Monoclinic Na2BiSbS3Te from first principles

Na2BiSbS3Te was built from Na2Bi2S3Te (Cm; itself made from NaBiS2 by substitution) by making a 1 + 1 superlattice of Bi and Sb (001) planes (on the ordered crystal's own axes).

PBE: plane-wave DFT (GPAW), gave the structure
HSE06: hybrid DFT (VASP), at the PBE geometry
PET-OMat-S: machine-learned potential, relaxed for itself

Computing times, on virtual CPUs of a shared server
Method | k-points | One run
PBE (GPAW) | 6×4×6 | 3.8 min on 2 CPUs
MS2 (GPAW) | 6×4×6 | 4.7 min on 6 CPUs
HSE06 (VASP) | 4×2×4 | not given
PET-OMat-S | n/a | under 1 s on 1 CPU
One run is the wall time to compute the 8-atom cell from scratch, at fixed geometry with those k-points, plus any analysis of its bands, orbitals and charges, which differs between methods.

The HSE06 k-mesh misses a band edge, which was reached by a step of 0.18 eV along the PBE bands. Spin-orbit coupling is left out of the properties listed below, though the crystal holds Bi and Te. The formation energy's elemental references include the S8 molecule. In PBE, the valence edge lies off the points of symmetry and was only roughly located, which at times puts the hole mass 10% or more off.

The crystal is monoclinic (Cm). Its primitive cell in POSCAR format:
Na2BiSbS3Te
1.0
-4.1374 0 0
0 1.1877 -7.0909
-2.0687 -7.1127 -0.006
Na S Te Sb Bi
2 3 1 1 1
Direct
0.7683 0.7681 0.4634
0.2524 0.2246 0.4953
0.3848 0.8825 0.2305
0.6036 0.1327 0.7928
0.8789 0.3569 0.2423
0.1268 0.6255 0.7464
0.9924 0.0169 0.0152
0.4929 0.4927 0.0142

Property | Method and value
Band gap (eV) | PBE gives 0.85, HSE06 gives 1.40
Formation energy (eV/atom) | PBE gives −0.628, PET-OMat-S gives −0.622
Volume per atom (Å³) | PBE gives 26.09, PET-OMat-S gives 26.20
Harmonic-mean electron mass (m_e) | PBE gives 0.216
Harmonic-mean hole mass (m_e) | PBE gives 0.66

In PBE the gap is indirect; the valence edge is mainly S p and Te p; the conduction edge is mainly Sb p, S s and Bi p.

At 0 K, PET-OMat-S finds it unstable, with imaginary vibration at the zone centre (down to 73i cm⁻¹).